Relaxed structures: Mn2AlB2

In Mn2AlB2, a fraction x of the Mn atoms was replaced by Cr. Every composition used one cell of 10 atoms with 4 of these sites, and the atoms and the lattice relaxed.

Mn3CrAl2B4 (Cm), spin-polarized, relaxed in r2SCAN (doubtful):
{"group": "Cm", "cell": {"a": 5.746, "b": 5.708, "c": 5.659, "beta": 104.69}, "sites": [["Al", "4b", 0.2501, 0.2485, 0.9997], ["B", "4b", 0.1469, 0.2497, 0.5884], ["B", "4b", 0.3524, 0.25, 0.4092], ["Cr", "2a", 0.0741, 0.5, 0.2937], ["Mn", "2a", 0.0728, 0, 0.2903], ["Mn", "2a", 0.4246, 0.5, 0.7103], ["Mn", "2a", 0.4297, 0, 0.7109]]}

MnCrAlB2 (C2/m), relaxed in r2SCAN:
{"group": "C2/m", "cell": {"a": 5.743, "b": 5.794, "c": 5.636, "beta": 104.78}, "sites": [["Al", "4g", 0, 0.2493, 0], ["B", "8j", 0.1026, 0.2498, 0.4103], ["Cr", "4i", 0.1775, 0, 0.7063], ["Mn", "4i", 0.1759, 0.5, 0.7063]]}

MnCrAlB2 (C2/m), relaxed in HSE06:
{"group": "C2/m", "cell": {"a": 5.714, "b": 5.75, "c": 5.62, "beta": 104.74}, "sites": [["Al", "4g", 0, 0.2495, 0], ["B", "8j", 0.1022, 0.2496, 0.4087], ["Cr", "4i", 0.1771, 0, 0.704], ["Mn", "4i", 0.175, 0.5, 0.7042]]}

MnCr3Al2B4 (Cm), relaxed in r2SCAN:
{"group": "Cm", "cell": {"a": 5.774, "b": 5.813, "c": 5.658, "beta": 104.79}, "sites": [["Al", "4b", 0.25, 0.2496, 0.0002], ["B", "4b", 0.1475, 0.2503, 0.59], ["B", "4b", 0.3526, 0.2499, 0.4106], ["Cr", "2a", 0.0734, 0, 0.294], ["Cr", "2a", 0.4259, 0.5, 0.705], ["Cr", "2a", 0.4265, 0, 0.7039], ["Mn", "2a", 0.0739, 0.5, 0.2955]]}
